Relaxed structures from a DFT study of Na on Cd's site in CdSe (P63mc)

They can include metastable forms and reference structures, such as a clean host or a free molecule. Learned potentials proposed many of the starting structures, and made any amorphous part.

A periodic cell (Cd23NaSe24, charge -1), relaxed in r2SCAN+rVV10:
48
Lattice="8.6326 0 -7.0431 -4.3163 7.476 -7.0431 4.3163 7.476 7.0431" pbc="T T T"
Cd 4.324 4.997 -10.558
Cd 2.182 8.747 -10.542
Cd 6.454 8.721 -10.532
Se 4.324 4.974 -7.912
Se 2.169 8.71 -7.894
Se 6.48 8.735 -7.885
Na 8.628 2.497 -7.04
Cd 2.163 6.219 -7.047
Cd 6.49 6.236 -7.043
Cd -0.006 9.936 -7.047
Cd 4.315 9.966 -7.046
Se 4.331 2.491 -4.422
Se -2.164 6.238 -4.425
Se 2.17 6.231 -4.405
Se 6.488 6.224 -4.385
Se -0.008 9.958 -4.39
Se 4.318 9.967 -4.395
Se 8.63 9.978 -4.402
Se 6.476 13.718 -4.386
Se 8.643 2.497 -4.302
Cd 2.193 1.237 -3.506
Cd -0.008 5.016 -3.511
Cd 4.324 4.975 -3.52
Cd 8.649 4.966 -3.483
Cd 2.155 8.725 -3.524
Cd 6.478 8.719 -3.524
Cd 10.777 8.703 -3.512
Cd 4.32 12.464 -3.528
Se 2.231 1.203 -0.909
Se 4.3 4.97 -0.874
Se -0.006 5.073 -0.914
Se 6.437 8.714 -0.877
Se 10.714 8.669 -0.915
Se 2.173 8.751 -0.877
Se 4.335 12.435 -0.881
Se -0.005 12.467 -0.876
Se 8.614 4.98 -0.839
Cd 2.129 6.246 -0.03
Cd 6.451 6.224 -0.003
Cd 10.773 6.243 0.001
Cd 8.628 9.928 -0.03
Cd 0.007 9.977 -0.001
Cd 4.316 9.971 0.047
Cd 2.179 13.713 -0.035
Se 2.155 6.222 2.62
Se 6.467 6.219 2.64
Se 4.323 9.97 2.679
Cd 4.304 4.98 3.521

A periodic cell (Cd23NaSe24, charge +1), relaxed in r2SCAN+rVV10:
48
Lattice="8.6326 0 -7.0431 -4.3163 7.476 -7.0431 4.3163 7.476 7.0431" pbc="T T T"
Cd 2.188 8.683 -10.579
Cd 6.416 8.642 -10.442
Se 4.325 5.009 -7.929
Se 2.152 8.753 -7.923
Se 6.447 8.729 -7.815
Cd 4.328 10.073 -7.098
Cd 6.47 6.248 -6.98
Cd 2.169 6.284 -7.04
Cd 6.671 13.613 -7.028
Cd 8.687 9.72 -6.879
Cd 3.829 2.768 -6.777
Cd 0.36 10.221 -6.832
Na 8.751 3.076 -6.638
Se -2.211 6.256 -4.487
Se 2.218 6.237 -4.428
Se 6.492 6.191 -4.351
Se 4.324 9.989 -4.432
Se 6.522 13.69 -4.399
Se 4.242 2.403 -4.255
Se -0.051 9.874 -4.338
Se 8.749 9.873 -4.246
Se 8.636 2.53 -4.066
Cd -0.016 5.101 -3.626
Cd 6.472 8.715 -3.606
Cd 4.336 12.478 -3.582
Cd 4.33 4.956 -3.537
Cd 2.194 8.716 -3.54
Cd -0.038 12.39 -3.502
Cd 8.67 12.41 -3.546
Cd 8.651 5.034 -3.364
Se 1.247 1 -1.029
Se -0.04 5.262 -1.048
Se 11.776 8.5 -1.027
Se 4.285 5.022 -0.895
Se 2.223 8.726 -0.912
Se 6.455 8.729 -0.942
Se -0.022 12.124 -0.885
Se 4.299 12.616 -0.941
Se 8.668 5.155 -0.746
Cd 4.306 10.095 -0.175
Cd 2 13.544 -0.068
Cd 2.111 6.263 -0.021
Cd 6.426 6.285 0.032
Se 4.337 10.114 2.457
Se 2.157 6.169 2.618
Se 6.424 6.168 2.649
Cd 2.381 8.661 3.416
Cd 6.279 8.67 3.428

A periodic cell (Cd47NaSe48, charge -1), relaxed in r2SCAN+rVV10:
96
Lattice="0 0 14.0861 12.9489 7.476 0 0 14.9521 0" pbc="T T T"
Na -0.001 2.493 0.006
Cd 4.316 9.966 0.008
Cd 8.631 17.444 0.01
Se 2.148 6.232 2.639
Se 6.472 6.227 2.645
Se 10.787 6.245 2.646
Se 0 9.973 2.646
Se 8.64 9.957 2.638
Se 2.165 13.716 2.638
Se 6.48 13.705 2.646
Se 10.806 13.704 2.647
Se 4.31 17.433 2.646
Se 0.005 2.496 2.728
Se 4.319 9.968 2.655
Se 8.634 17.445 2.658
Cd 4.303 4.977 3.501
Cd 8.64 4.992 3.517
Cd 2.156 8.715 3.514
Cd 6.486 8.723 3.514
Cd 10.82 8.744 3.546
Cd 0.003 12.476 3.502
Cd 4.312 12.468 3.513
Cd 8.647 12.451 3.502
Cd 6.468 16.2 3.517
Cd 10.794 16.19 3.517
Cd 2.132 1.257 3.55
Cd 0.007 4.956 3.553
Se 0.002 4.995 6.203
Se 4.317 4.985 6.154
Se 8.629 4.983 6.166
Se 2.158 8.727 6.164
Se 6.473 8.718 6.164
Se 10.786 8.72 6.198
Se 0.002 12.461 6.154
Se 4.322 12.46 6.163
Se 8.634 12.459 6.154
Se 2.167 16.193 6.201
Se 6.48 16.195 6.167
Se 10.792 16.204 6.167
Cd 4.325 2.496 7.047
Cd 6.471 6.227 7.046
Cd 0.001 9.974 7.046
Cd 4.318 9.969 7.039
Cd 8.627 9.971 7.049
Cd 2.16 13.697 7.05
Cd 6.48 13.703 7.046
Cd 10.784 13.712 7.047
Cd 8.634 17.445 7.047
Cd 10.793 21.176 7.045
Cd 0.002 2.493 7.068
Cd 2.168 6.236 7.051
Se 0.003 2.494 9.709
Se 4.329 2.502 9.686
Se 2.17 6.235 9.689
Se 6.474 6.228 9.692
Se 0 9.969 9.691
Se 4.318 9.968 9.682
Se 8.626 9.975 9.688
Se 2.157 13.695 9.688
Se 6.477 13.706 9.691
Se 10.776 13.712 9.686
Se 8.634 17.446 9.689
Se 10.794 21.17 9.685
Cd 4.315 4.984 10.591
Cd 8.636 4.987 10.572
Cd 2.159 8.722 10.568
Cd 6.477 8.723 10.566
Cd 10.781 8.712 10.584
Cd 0 12.462 10.587
Cd 4.316 12.46 10.567
Cd 8.634 12.458 10.589
Cd 12.945 12.48 10.584
Cd 2.178 16.192 10.585
Cd 6.475 16.199 10.572
Cd 10.791 16.197 10.573
Se 4.299 4.972 13.23
Se 2.159 8.748 13.209
Se 6.448 8.707 13.207
Se 10.728 8.684 13.182
Se 4.338 12.443 13.208
Se 8.645 12.448 13.229
Se 12.946 12.533 13.182
Se 2.219 16.16 13.183
Se 6.495 16.188 13.212
Se 10.785 16.219 13.213
Se 8.614 19.922 13.213
Se 12.946 19.95 13.228
Cd 2.124 6.245 14.064
Cd 6.46 6.218 14.081
Cd 10.764 6.251 14.074
Cd 8.633 9.928 14.063
Cd 2.186 13.722 14.062
Cd 6.487 13.698 14.081
Cd 10.819 13.716 14.074
Cd 4.31 17.406 14.073
Cd 12.946 17.456 14.082

A periodic cell (Cd47NaSe48, charge +1), relaxed in r2SCAN+rVV10:
96
Lattice="0 0 14.0861 12.9489 7.476 0 0 14.9521 0" pbc="T T T"
Cd 2.135 6.314 0.025
Cd 10.788 13.759 0.045
Cd 8.631 17.579 0.018
Cd 6.441 6.275 0.068
Cd 6.494 13.755 0.071
Cd 12.936 17.196 0.08
Cd 4.731 2.748 0.225
Cd 8.215 10.225 0.222
Na 0.168 3.079 0.414
Se 4.332 9.95 2.637
Se 2.147 13.652 2.619
Se 10.792 21.131 2.621
Se 2.151 6.188 2.662
Se 6.441 6.196 2.697
Se 8.647 9.907 2.735
Se 6.489 13.681 2.701
Se 10.777 13.673 2.679
Se 4.269 17.372 2.727
Se 8.59 17.437 2.654
Se 12.94 17.368 2.699
Se 12.933 9.973 2.998
Cd 2.188 8.681 3.526
Cd 4.309 12.43 3.53
Cd 10.74 16.167 3.534
Cd 8.628 19.923 3.542
Cd 12.947 19.879 3.521
Cd 4.283 4.935 3.581
Cd 10.814 8.617 3.595
Cd 6.444 8.687 3.59
Cd 8.641 12.425 3.593
Cd 2.093 16.089 3.608
Cd 6.478 16.169 3.599
Cd 12.939 12.506 3.668
Se 4.322 4.922 6.217
Se 2.187 8.718 6.161
Se 6.478 8.712 6.228
Se 10.748 8.655 6.23
Se 4.319 12.447 6.168
Se 8.614 12.402 6.226
Se 2.189 16.131 6.244
Se 6.466 16.194 6.237
Se 10.748 16.199 6.169
Se 8.624 19.926 6.18
Se 12.94 19.884 6.158
Se 12.942 12.537 6.28
Cd 12.941 9.969 6.849
Cd 12.946 17.383 7.012
Cd 2.211 6.247 7.063
Cd 6.469 6.207 7.054
Cd 8.641 9.926 7.145
Cd 4.317 9.974 7.07
Cd 2.141 13.628 7.062
Cd 6.464 13.692 7.053
Cd 10.733 13.73 7.066
Cd 8.626 17.455 7.092
Cd 10.799 21.113 7.075
Cd 4.301 17.402 7.156
Se 12.944 10.105 9.513
Se 2.219 6.249 9.691
Se 6.463 6.203 9.705
Se 4.333 9.988 9.711
Se 2.129 13.638 9.695
Se 6.479 13.685 9.704
Se 10.718 13.73 9.693
Se 12.943 17.357 9.653
Se 8.623 17.469 9.725
Se 10.812 21.124 9.709
Se 8.723 9.878 9.81
Se 4.239 17.36 9.817
Cd 1.964 1.203 10.43
Cd 6.476 8.704 10.519
Cd 10.991 8.677 10.483
Cd 8.621 12.401 10.541
Cd 12.94 12.566 10.479
Cd 6.484 16.179 10.535
Cd 4.317 4.935 10.552
Cd 8.625 5.001 10.604
Cd 2.175 8.725 10.569
Cd 4.316 12.475 10.581
Cd 10.774 16.195 10.601
Cd 12.943 19.826 10.55
Se 1.226 0.966 13.045
Se 11.757 8.512 13.094
Se 12.936 12.774 13.07
Se 4.289 5.028 13.216
Se 8.645 5.127 13.248
Se 6.446 8.732 13.188
Se 2.238 8.771 13.207
Se 8.634 12.502 13.202
Se 4.309 12.586 13.231
Se 6.51 16.213 13.203
Se 10.689 16.223 13.229
Se 12.931 19.626 13.175
Cd 4.32 10.082 14.084
Cd 1.997 13.535 14.071
Cd 10.955 21.069 14.072

A periodic cell (Cd23NaSe24, charge +1), relaxed in HSE06:
48
Lattice="8.6326 0 -7.0431 -4.3163 7.476 -7.0431 4.3163 7.476 7.0431" pbc="T T T"
Cd 2.186 8.685 -10.577
Cd 6.418 8.645 -10.445
Se 4.318 5.006 -7.923
Se 2.155 8.757 -7.919
Se 6.446 8.728 -7.817
Cd 4.329 10.074 -7.092
Cd 6.47 6.247 -6.985
Cd 2.163 6.285 -7.044
Cd 6.665 13.61 -7.024
Cd 8.681 9.743 -6.894
Cd 3.833 2.762 -6.784
Cd 0.361 10.217 -6.833
Na 8.755 3.072 -6.634
Se -2.207 6.251 -4.481
Se 2.217 6.237 -4.432
Se 6.49 6.192 -4.353
Se 4.326 9.991 -4.425
Se 6.525 13.688 -4.396
Se 4.24 2.409 -4.267
Se -0.043 9.874 -4.342
Se 8.747 9.869 -4.262
Se 8.635 2.533 -4.054
Cd -0.011 5.095 -3.622
Cd 6.473 8.714 -3.601
Cd 4.332 12.483 -3.585
Cd 4.328 4.958 -3.531
Cd 2.195 8.713 -3.54
Cd -0.038 12.384 -3.507
Cd 8.674 12.404 -3.545
Cd 8.652 5.038 -3.362
Se 1.229 0.98 -1.046
Se -0.034 5.268 -1.042
Se 11.79 8.48 -1.04
Se 4.289 5.017 -0.886
Se 2.216 8.73 -0.912
Se 6.449 8.731 -0.932
Se -0.02 12.157 -0.892
Se 4.295 12.605 -0.943
Se 8.664 5.15 -0.747
Cd 4.301 10.09 -0.167
Cd 2.005 13.545 -0.063
Cd 2.116 6.269 -0.019
Cd 6.424 6.286 0.037
Se 4.339 10.106 2.466
Se 2.163 6.175 2.623
Se 6.418 6.174 2.653
Cd 2.38 8.663 3.413
Cd 6.284 8.671 3.422

A periodic cell (Cd23NaSe24, charge -1), relaxed in HSE06:
48
Lattice="8.6326 0 -7.0431 -4.3163 7.476 -7.0431 4.3163 7.476 7.0431" pbc="T T T"
Cd 4.324 4.997 -10.558
Cd 2.182 8.747 -10.542
Cd 6.454 8.721 -10.532
Se 4.324 4.974 -7.912
Se 2.169 8.71 -7.894
Se 6.48 8.735 -7.885
Na 8.628 2.497 -7.04
Cd 2.163 6.219 -7.047
Cd 6.49 6.236 -7.043
Cd -0.006 9.936 -7.047
Cd 4.315 9.966 -7.046
Se 4.331 2.491 -4.422
Se -2.164 6.238 -4.425
Se 2.17 6.231 -4.405
Se 6.488 6.224 -4.385
Se -0.008 9.958 -4.39
Se 4.318 9.967 -4.395
Se 8.63 9.978 -4.402
Se 6.476 13.718 -4.386
Se 8.643 2.497 -4.302
Cd 2.193 1.237 -3.506
Cd -0.008 5.016 -3.511
Cd 4.324 4.975 -3.52
Cd 8.649 4.966 -3.483
Cd 2.155 8.725 -3.524
Cd 6.478 8.719 -3.524
Cd 10.777 8.703 -3.512
Cd 4.32 12.464 -3.528
Se 2.231 1.203 -0.909
Se 4.3 4.97 -0.874
Se -0.006 5.073 -0.914
Se 6.437 8.714 -0.877
Se 10.714 8.669 -0.915
Se 2.173 8.751 -0.877
Se 4.335 12.435 -0.881
Se -0.005 12.467 -0.876
Se 8.614 4.98 -0.839
Cd 2.129 6.246 -0.03
Cd 6.451 6.224 -0.003
Cd 10.773 6.243 0.001
Cd 8.628 9.928 -0.03
Cd 0.007 9.977 -0.001
Cd 4.316 9.971 0.047
Cd 2.179 13.713 -0.035
Se 2.155 6.222 2.62
Se 6.467 6.219 2.64
Se 4.323 9.97 2.679
Cd 4.304 4.98 3.521

A periodic cell (Cd23NaSe24, net moment 1 μB), relaxed in HSE06:
48
Lattice="8.6326 0 -7.0431 -4.3163 7.476 -7.0431 4.3163 7.476 7.0431" pbc="T T T"
Cd 4.33 5.009 -10.546
Cd 6.448 8.736 -10.522
Cd 2.176 8.751 -10.517
Se 4.337 4.998 -7.902
Se 2.163 8.728 -7.878
Se 6.481 8.751 -7.88
Cd -2.118 6.263 -7.068
Na 8.598 2.47 -7.043
Cd 2.175 6.235 -7.031
Cd 6.517 6.255 -7.032
Cd 0.003 9.967 -7.008
Cd 4.32 9.983 -7.032
Se 4.336 2.502 -4.422
Se 2.171 6.239 -4.392
Se 6.49 6.239 -4.381
Se -2.16 6.256 -4.416
Se -0.006 9.975 -4.368
Se 4.318 9.98 -4.388
Se 8.631 9.993 -4.399
Se 6.477 13.727 -4.37
Se 8.632 2.503 -4.301
Cd 2.201 1.248 -3.497
Cd -0.013 5.025 -3.5
Cd 4.328 4.983 -3.518
Cd 8.643 4.972 -3.481
Cd 2.158 8.732 -3.513
Cd 6.479 8.733 -3.521
Cd 10.775 8.705 -3.528
Cd 4.318 12.472 -3.509
Se 2.244 1.23 -0.9
Se 4.318 4.981 -0.873
Se 0.004 5.065 -0.902
Se 6.436 8.724 -0.876
Se 10.669 8.654 -0.932
Se 2.174 8.752 -0.87
Se 4.344 12.447 -0.867
Se 0.007 12.489 -0.862
Se 8.621 4.994 -0.839
Cd 2.148 6.245 -0.03
Cd 6.464 6.238 0.009
Cd 10.783 6.245 0.027
Cd 0.016 9.994 0.004
Cd 8.614 9.959 -0.027
Cd 4.318 9.981 0.056
Se 2.155 6.222 2.619
Se 6.471 6.233 2.649
Se 4.325 9.978 2.685
Cd 4.307 4.998 3.539

A periodic cell (Cd23NaSe24, charge +1), relaxed in DD-RSH-CAM:
48
Lattice="8.6326 0 -7.0431 -4.3163 7.476 -7.0431 4.3163 7.476 7.0431" pbc="T T T"
Cd 2.187 8.686 -10.577
Cd 6.418 8.645 -10.445
Se 4.319 5.003 -7.923
Se 2.152 8.759 -7.921
Se 6.446 8.727 -7.816
Cd 4.328 10.075 -7.096
Cd 6.469 6.244 -6.985
Cd 2.164 6.287 -7.046
Cd 6.667 13.614 -7.023
Cd 8.681 9.742 -6.893
Cd 3.848 2.755 -6.787
Cd 0.344 10.208 -6.839
Na 8.755 3.074 -6.632
Se -2.206 6.252 -4.482
Se 2.218 6.234 -4.433
Se 6.49 6.191 -4.353
Se 4.324 9.992 -4.428
Se 6.527 13.688 -4.395
Se 4.242 2.407 -4.265
Se -0.046 9.872 -4.344
Se 8.748 9.868 -4.258
Se 8.636 2.535 -4.063
Cd -0.011 5.093 -3.62
Cd 6.472 8.714 -3.602
Cd 4.332 12.484 -3.587
Cd 4.328 4.956 -3.529
Cd 2.194 8.712 -3.541
Cd -0.039 12.382 -3.506
Cd 8.675 12.404 -3.545
Cd 8.652 5.038 -3.362
Se 1.222 0.989 -1.04
Se -0.034 5.258 -1.039
Se 11.798 8.49 -1.034
Se 4.288 5.015 -0.886
Se 2.216 8.729 -0.911
Se 6.452 8.734 -0.934
Se -0.02 12.156 -0.89
Se 4.295 12.61 -0.944
Se 8.665 5.155 -0.745
Cd 4.301 10.092 -0.171
Cd 2.004 13.549 -0.063
Cd 2.117 6.266 -0.02
Cd 6.422 6.288 0.035
Se 4.341 10.105 2.463
Se 2.163 6.176 2.623
Se 6.416 6.174 2.654
Cd 2.382 8.665 3.415
Cd 6.285 8.672 3.426

A periodic cell (Cd23NaSe24, charge -1), relaxed in DD-RSH-CAM:
48
Lattice="8.6326 0 -7.0431 -4.3163 7.476 -7.0431 4.3163 7.476 7.0431" pbc="T T T"
Cd 4.329 4.999 -10.559
Cd 6.451 8.726 -10.54
Se 4.324 4.974 -7.912
Se 2.163 8.708 -7.892
Se 6.477 8.728 -7.889
Cd -2.142 6.244 -7.077
Cd 4.313 9.964 -7.051
Na 8.624 2.493 -7.044
Cd 2.163 6.215 -7.048
Cd 6.497 6.226 -7.04
Cd -0.017 9.933 -7.045
Se 4.332 2.493 -4.422
Se -2.159 6.24 -4.422
Se 2.175 6.232 -4.404
Se 6.489 6.228 -4.383
Se -0.003 9.962 -4.386
Se 4.322 9.971 -4.396
Se 8.634 9.981 -4.4
Se 6.479 13.719 -4.384
Se 8.641 2.497 -4.32
Cd 2.192 1.243 -3.503
Cd 6.502 1.274 -3.502
Cd -0.005 5.013 -3.506
Cd 4.328 4.974 -3.521
Cd 8.651 4.961 -3.493
Cd 2.16 8.725 -3.523
Cd 6.482 8.72 -3.524
Cd 10.783 8.706 -3.506
Cd 4.323 12.466 -3.527
Se 2.214 1.209 -0.905
Se 4.299 4.967 -0.873
Se -0.009 5.055 -0.908
Se 2.169 8.747 -0.875
Se 6.437 8.712 -0.877
Se 10.722 8.677 -0.908
Se 4.329 12.434 -0.879
Se -0.009 12.465 -0.873
Se 8.614 4.981 -0.843
Cd 2.124 6.236 -0.033
Cd 6.448 6.222 -0.004
Cd 10.772 6.25 0.002
Cd 8.631 9.929 -0.032
Cd 0.004 9.975 -0.002
Cd 4.314 9.967 0.046
Se 2.157 6.227 2.621
Se 6.47 6.223 2.641
Se 4.324 9.973 2.677
Cd 4.304 4.984 3.522

A periodic cell (Cd23NaSe24, net moment 1 μB), relaxed in DD-RSH-CAM:
48
Lattice="8.6326 0 -7.0431 -4.3163 7.476 -7.0431 4.3163 7.476 7.0431" pbc="T T T"
Cd 4.333 5.011 -10.55
Cd 6.444 8.735 -10.528
Cd 2.18 8.755 -10.522
Se 4.338 4.998 -7.906
Se 2.156 8.728 -7.878
Se 6.48 8.748 -7.881
Cd -2.122 6.261 -7.065
Na 8.605 2.476 -7.045
Cd 2.175 6.231 -7.032
Cd 6.519 6.249 -7.031
Cd -0.008 9.967 -7.008
Cd 4.321 9.981 -7.034
Cd 6.472 13.716 -7.012
Se 4.337 2.504 -4.415
Se 2.173 6.239 -4.392
Se 6.491 6.242 -4.379
Se -2.157 6.255 -4.414
Se -0.006 9.976 -4.364
Se 4.319 9.983 -4.387
Se 8.632 9.996 -4.396
Se 6.479 13.73 -4.368
Se 8.633 2.504 -4.32
Cd 2.197 1.25 -3.498
Cd -0.01 5.025 -3.498
Cd 4.331 4.986 -3.519
Cd 8.642 4.968 -3.492
Cd 2.161 8.73 -3.512
Cd 6.48 8.733 -3.522
Cd 10.778 8.708 -3.53
Cd 4.319 12.474 -3.509
Se 2.229 1.228 -0.901
Se 4.312 4.981 -0.873
Se 0 5.05 -0.899
Se 2.172 8.749 -0.866
Se 6.442 8.723 -0.875
Se 10.679 8.66 -0.925
Se 4.341 12.446 -0.866
Se 0.005 12.486 -0.863
Se 8.619 4.997 -0.843
Cd 2.141 6.241 -0.026
Cd 6.46 6.238 0.011
Cd 0.014 9.994 0.005
Cd 8.618 9.966 -0.02
Cd 4.317 9.979 0.056
Se 2.156 6.224 2.624
Se 6.473 6.236 2.65
Se 4.326 9.98 2.687
Cd 4.309 4.999 3.537
